Relaxed structures from a DFT study of interstitial Ru in ZnTe (F-43m)

They can include metastable forms and reference structures, such as a clean host or a free molecule. Learned potentials proposed many of the starting structures, and made any amorphous part.

A periodic cell (RuTe27Zn27, charge -2), relaxed in DD-RSH-CAM:
55
Lattice="9.1221 0 -9.1221 0 9.1221 -9.1221 9.1221 9.1221 0" pbc="T T T"
Te 10.706 10.575 -16.786
Te 13.786 13.639 -16.76
Te 16.807 16.679 -16.804
Zn 9.15 12.043 -15.272
Zn 15.295 18.208 -15.295
Zn 12.281 15.181 -15.192
Zn 14.086 13.154 -14.095
Te 16.761 13.602 -13.81
Te 10.475 13.733 -13.843
Te 10.657 7.561 -13.715
Te 7.631 10.586 -13.703
Te 13.722 16.876 -13.706
Te 13.613 10.565 -13.602
Ru 12.668 14.546 -12.667
Zn 15.204 15.151 -12.299
Zn 9.146 9.075 -12.15
Zn 6.118 12.141 -12.179
Zn 12.093 12.219 -12.076
Te 10.658 4.538 -10.659
Te 7.588 7.557 -10.691
Te 13.715 7.561 -10.659
Te 16.794 10.567 -10.705
Te 7.662 13.637 -10.665
Te 10.751 16.64 -10.746
Te 4.617 10.639 -10.621
Te 10.614 10.62 -10.615
Te 13.85 13.739 -10.469
Zn 15.274 12.035 -9.154
Zn 6.123 15.151 -9.164
Zn 9.232 18.172 -9.222
Zn 3.11 6.07 -9.085
Zn 9.13 6.093 -9.135
Zn 12.15 9.074 -9.148
Zn 6.244 9.171 -9.085
Zn 3.099 12.195 -9.12
Zn 9.045 12.039 -9.039
Te 10.668 13.635 -7.658
Te 7.632 4.489 -7.639
Te 4.625 7.619 -7.614
Te 10.676 7.567 -7.594
Te 13.7 10.583 -7.634
Te 7.448 10.78 -7.445
Zn 9.086 9.178 -6.233
Zn 6.128 6.052 -6.127
Zn 3.098 9.097 -6.08
Zn 12.186 12.14 -6.114
Zn 9.164 15.146 -6.117
Te 4.594 4.531 -4.592
Te 7.618 7.615 -4.625
Te 10.633 10.634 -4.612
Zn 3.079 0.094 -3.067
Zn 3.063 6.058 -3.063
Zn 9.094 6.071 -3.106
Zn 6.089 9.089 -3.094
Zn 9.127 12.189 -3.098

A periodic cell (RuTe27Zn27, charge +4), relaxed in DD-RSH-CAM:
55
Lattice="9.1221 0 -9.1221 0 9.1221 -9.1221 9.1221 9.1221 0" pbc="T T T"
Te 13.739 13.63 -16.775
Te 10.711 10.668 -16.685
Te 16.714 16.657 -16.715
Te 10.669 7.567 -13.686
Te 13.736 10.606 -13.732
Te 16.781 13.625 -13.737
Te 13.699 16.634 -13.694
Te 7.628 10.644 -13.59
Te 10.796 13.77 -13.589
Zn 6.356 6.08 -12.191
Zn 9.191 9.058 -12.169
Zn 12.179 11.922 -12.181
Ru 12.085 15.424 -12.154
Te 13.552 13.818 -10.832
Te 10.669 4.538 -10.667
Te 13.692 7.564 -10.672
Te 16.687 10.666 -10.721
Te 7.646 7.621 -10.617
Te 4.615 10.643 -10.617
Te 10.633 10.601 -10.63
Te 7.627 13.663 -10.635
Te 10.638 16.768 -10.587
Zn 9.187 6.064 -9.191
Zn 12.177 9.056 -9.194
Zn 6.13 9.136 -9.113
Zn 9.148 12.156 -9.134
Zn 8.896 0.258 -8.899
Zn 6.272 2.875 -8.904
Zn 3.078 6.104 -8.918
Te 10.619 7.617 -7.652
Te 7.603 4.66 -7.607
Te 4.617 7.649 -7.58
Te 13.593 10.643 -7.633
Te 7.634 10.654 -7.623
Te 10.644 13.659 -7.609
Zn 12.184 6.077 -6.35
Zn 6.28 0.254 -6.28
Zn 8.904 2.885 -6.262
Zn 0.06 6.073 -6.066
Zn 9.13 9.135 -6.122
Zn 6.114 12.143 -6.109
Zn 3.037 3.09 -6.044
Zn 6.049 6.108 -6.027
Zn 3.047 9.079 -6.042
Te 4.574 4.554 -4.564
Te 7.611 7.641 -4.599
Te 10.635 10.636 -4.604
Zn 3.102 0.211 -3.084
Zn 0.059 3.056 -3.054
Zn 3.055 6.058 -3.054
Zn 6.049 9.072 -3.053
Zn 6.057 3.095 -3.022
Zn 8.959 6.121 -3.041
Zn 6.072 6.073 -0.058
Zn 3.052 3.057 -0.048

A periodic cell (RuTe27Zn27, charge -3, net moment 1 μB), relaxed in DD-RSH-CAM:
55
Lattice="9.1221 0 -9.1221 0 9.1221 -9.1221 9.1221 9.1221 0" pbc="T T T"
Te 10.701 10.608 -16.773
Te 13.869 13.574 -16.84
Te 16.79 16.683 -16.791
Zn 15.289 18.204 -15.253
Zn 9.187 12.126 -15.245
Zn 12.4 15.033 -15.164
Zn 14.141 13.093 -14.132
Te 16.857 13.541 -13.925
Te 10.671 7.568 -13.728
Te 7.662 10.604 -13.72
Te 10.47 13.754 -13.737
Te 13.672 16.923 -13.713
Te 13.649 10.504 -13.625
Ru 12.764 14.495 -12.685
Zn 15.227 15.075 -12.478
Zn 9.16 9.084 -12.153
Zn 6.116 12.117 -12.194
Zn 12.207 12.206 -12.076
Te 7.585 7.506 -10.78
Te 10.663 4.527 -10.675
Te 13.714 7.56 -10.666
Te 16.77 10.597 -10.711
Te 7.652 13.62 -10.675
Te 10.686 16.662 -10.714
Te 4.614 10.611 -10.636
Te 10.662 10.61 -10.627
Te 13.899 13.865 -10.418
Zn 9.121 6.096 -9.16
Zn 15.204 12.051 -9.181
Zn 6.132 15.154 -9.197
Zn 9.196 18.203 -9.2
Zn 3.07 6.085 -9.092
Zn 12.137 9.037 -9.12
Zn 6.256 9.109 -9.149
Zn 9.066 12.02 -9.074
Zn 3.111 12.184 -9.143
Te 7.628 4.477 -7.663
Te 10.685 13.612 -7.678
Te 10.727 7.465 -7.572
Te 4.615 7.626 -7.634
Te 13.705 10.56 -7.632
Te 7.499 10.693 -7.508
Zn 9.137 9.115 -6.258
Zn 6.122 6.044 -6.162
Zn 9.216 15.155 -6.154
Zn 3.1 9.099 -6.1
Zn 12.186 12.111 -6.117
Te 7.608 7.61 -4.651
Te 4.596 4.52 -4.607
Te 10.628 10.607 -4.615
Zn 3.068 6.053 -3.074
Zn 9.044 6.091 -3.091
Zn 6.106 9.067 -3.094
Zn 9.136 12.184 -3.117
Zn 3.045 0.072 -3.043

A periodic cell (RuTe27Zn27, charge +3, net moment 5 μB), relaxed in DD-RSH-CAM:
55
Lattice="9.1221 0 -9.1221 0 9.1221 -9.1221 9.1221 9.1221 0" pbc="T T T"
Te 10.716 10.64 -16.725
Te 13.714 13.667 -16.741
Te 16.735 16.661 -16.736
Te 10.667 7.588 -13.684
Te 13.711 10.641 -13.71
Te 10.626 13.659 -13.727
Te 16.743 13.668 -13.711
Te 13.724 16.753 -13.718
Te 7.625 10.641 -13.63
Zn 6.247 6.106 -12.176
Zn 9.178 9.095 -12.169
Zn 12.18 12.045 -12.171
Ru 12.173 15.195 -12.177
Te 10.661 4.561 -10.659
Te 13.686 7.587 -10.668
Te 16.725 10.639 -10.719
Te 7.633 7.63 -10.625
Te 10.643 10.642 -10.639
Te 4.605 10.658 -10.624
Te 7.614 13.669 -10.637
Te 13.727 13.663 -10.625
Te 10.634 16.755 -10.627
Zn 9.17 6.084 -9.164
Zn 12.174 9.092 -9.175
Zn 6.117 9.147 -9.114
Zn 9.133 12.164 -9.125
Zn 8.98 0.167 -8.978
Zn 6.238 2.907 -8.99
Zn 3.056 6.106 -8.982
Te 7.615 4.619 -7.613
Te 4.605 7.631 -7.596
Te 10.632 7.626 -7.628
Te 13.633 10.639 -7.624
Te 7.62 10.659 -7.61
Te 10.642 13.669 -7.607
Zn 6.251 0.169 -6.247
Zn 8.994 2.909 -6.233
Zn 12.186 6.106 -6.239
Zn 3.054 3.079 -6.064
Zn 0.047 6.085 -6.06
Zn 6.065 6.087 -6.058
Zn 3.058 9.095 -6.053
Zn 9.125 9.144 -6.108
Zn 6.103 12.163 -6.098
Te 4.571 4.563 -4.566
Te 7.606 7.627 -4.599
Te 10.633 10.655 -4.597
Zn 0.041 3.077 -3.054
Zn 3.053 6.073 -3.052
Zn 6.056 9.092 -3.059
Zn 3.06 0.169 -3.049
Zn 6.071 3.081 -3.047
Zn 8.996 6.107 -3.045
Zn 3.056 3.077 -0.036
Zn 6.063 6.083 -0.046

A periodic cell (RuTe27Zn27, charge +2, net moment 2 μB), relaxed in DD-RSH-CAM:
55
Lattice="9.1221 0 -9.1221 0 9.1221 -9.1221 9.1221 9.1221 0" pbc="T T T"
Zn 12.129 12.181 -18.173
Zn 15.251 15.21 -18.19
Te 10.664 10.594 -16.707
Te 16.705 16.777 -16.712
Te 13.718 13.659 -16.567
Zn 18.178 15.21 -15.252
Zn 9.205 12.179 -15.235
Te 10.601 7.519 -13.683
Te 13.68 10.51 -13.688
Te 7.655 10.722 -13.668
Te 16.554 13.656 -13.724
Ru 13.685 13.774 -13.684
Te 13.688 16.918 -13.678
Te 10.81 13.661 -13.647
Zn 9.111 9.103 -12.23
Zn 6.108 6.316 -12.129
Zn 12.101 11.912 -12.093
Zn 18.163 12.177 -12.129
Zn 9.188 15.213 -12.113
Te 13.648 13.656 -10.799
Te 16.699 10.593 -10.662
Te 10.662 16.777 -10.655
Te 10.627 4.53 -10.637
Te 13.679 7.521 -10.612
Te 7.646 7.636 -10.595
Te 10.591 10.532 -10.591
Te 4.578 10.724 -10.596
Te 7.627 13.688 -10.624
Zn 15.24 12.178 -9.19
Zn 12.116 15.208 -9.176
Zn 9.121 0.014 -9.123
Zn 9.124 6.024 -9.121
Zn 6.008 9.104 -9.134
Zn 12.235 9.104 -9.11
Zn 9.123 12.163 -9.123
Te 7.654 10.531 -7.659
Te 7.616 4.531 -7.609
Te 4.564 7.52 -7.635
Te 10.601 7.632 -7.649
Te 13.666 10.721 -7.648
Te 10.617 13.687 -7.622
Zn 6.145 11.908 -6.155
Zn 6.133 0.165 -6.129
Zn 3.031 3.088 -6.086
Zn 6.095 6.048 -6.089
Zn 12.144 6.323 -6.106
Zn 3.008 9.005 -6.109
Zn 9.137 9.102 -6.016
Te 4.561 4.561 -4.562
Te 7.641 7.521 -4.564
Te 10.589 10.72 -4.577
Zn 2.991 0.166 -2.991
Zn 6.092 3.09 -3.035
Zn 3.028 6.048 -3.032
Zn 6.11 9.008 -3.016

A periodic cell (RuTe27Zn27, charge +1, net moment 3 μB), relaxed in DD-RSH-CAM:
55
Lattice="9.1221 0 -9.1221 0 9.1221 -9.1221 9.1221 9.1221 0" pbc="T T T"
Te 10.633 10.645 -16.736
Te 13.686 13.674 -16.748
Te 16.727 16.725 -16.727
Zn 12.157 9.158 -15.213
Te 10.658 7.609 -13.691
Te 7.597 10.645 -13.682
Te 13.673 10.703 -13.673
Ru 13.68 13.613 -13.678
Te 10.646 13.666 -13.675
Te 16.749 13.675 -13.685
Te 13.682 16.731 -13.681
Zn 9.102 9.101 -12.2
Zn 15.215 9.158 -12.156
Zn 6.139 6.137 -12.121
Zn 12.018 12.09 -12.02
Te 10.655 4.567 -10.655
Te 13.692 7.608 -10.658
Te 4.565 10.642 -10.651
Te 7.623 7.602 -10.615
Te 10.581 10.556 -10.583
Te 16.734 10.646 -10.633
Te 7.604 13.674 -10.647
Te 13.672 13.666 -10.649
Te 10.64 16.724 -10.642
Zn 6.097 3.033 -9.113
Zn 9.123 6.044 -9.122
Zn 3.026 6.103 -9.115
Zn 6.045 9.107 -9.135
Zn 12.201 9.101 -9.102
Zn 9.113 12.18 -9.112
Te 7.59 4.564 -7.592
Te 4.552 7.605 -7.591
Te 10.616 7.6 -7.625
Te 7.634 10.572 -7.636
Te 13.681 10.645 -7.598
Te 10.646 13.674 -7.605
Zn 6.204 12.128 -6.199
Zn 6.101 0.014 -6.1
Zn 9.112 3.031 -6.098
Zn 3.046 3.052 -6.077
Zn 0.02 6.109 -6.102
Zn 6.074 6.092 -6.073
Zn 12.122 6.139 -6.138
Zn 9.136 9.107 -6.047
Te 4.562 4.561 -4.562
Te 7.59 7.605 -4.554
Te 10.65 10.641 -4.567
Zn 3.023 0.015 -3.022
Zn 0.022 3.025 -3.02
Zn 6.079 3.053 -3.045
Zn 3.052 6.092 -3.05
Zn 9.116 6.103 -3.027
Zn 0.001 -0.001 -0.001
Zn 3.022 3.026 -0.019
Zn 6.104 6.108 -0.018

A periodic cell (RuTe27Zn27, charge +1, net moment 3 μB), relaxed in HSE06:
55
Lattice="9.1221 0 -9.1221 0 9.1221 -9.1221 9.1221 9.1221 0" pbc="T T T"
Te 13.686 13.674 -16.762
Te 10.634 10.643 -16.735
Te 16.73 16.725 -16.73
Zn 12.154 9.155 -15.215
Te 10.656 7.605 -13.692
Te 7.598 10.644 -13.683
Te 13.67 10.694 -13.671
Ru 13.678 13.624 -13.677
Te 10.643 13.661 -13.672
Te 16.762 13.676 -13.684
Te 13.684 16.745 -13.682
Zn 9.102 9.101 -12.199
Zn 15.218 9.154 -12.153
Zn 6.128 6.127 -12.138
Zn 12.031 12.094 -12.034
Te 10.653 4.562 -10.653
Te 13.692 7.605 -10.656
Te 4.565 10.641 -10.651
Te 7.61 7.593 -10.625
Te 10.588 10.569 -10.59
Te 16.734 10.644 -10.635
Te 7.606 13.675 -10.648
Te 13.668 13.661 -10.646
Te 10.638 16.725 -10.64
Zn 6.099 3.03 -9.115
Zn 9.123 6.046 -9.122
Zn 3.024 6.103 -9.118
Zn 6.046 9.111 -9.131
Zn 12.2 9.101 -9.102
Zn 9.11 12.184 -9.109
Te 7.593 4.56 -7.594
Te 4.551 7.6 -7.593
Te 10.625 7.592 -7.611
Te 7.618 10.59 -7.621
Te 13.681 10.645 -7.6
Te 10.646 13.675 -7.606
Zn 6.183 12.149 -6.178
Zn 6.106 0.018 -6.105
Zn 9.115 3.03 -6.099
Zn 3.046 3.053 -6.078
Zn 0.021 6.11 -6.107
Zn 6.076 6.091 -6.075
Zn 12.14 6.129 -6.126
Zn 9.132 9.11 -6.047
Te 4.562 4.561 -4.563
Te 7.592 7.601 -4.553
Te 10.649 10.64 -4.567
Zn 3.019 0.017 -3.019
Zn 0.023 3.022 -3.019
Zn 6.079 3.053 -3.045
Zn 3.051 6.091 -3.048
Zn 9.119 6.103 -3.024
Zn 0.001 0.002 -0.001
Zn 3.02 3.022 -0.021
Zn 6.109 6.109 -0.019
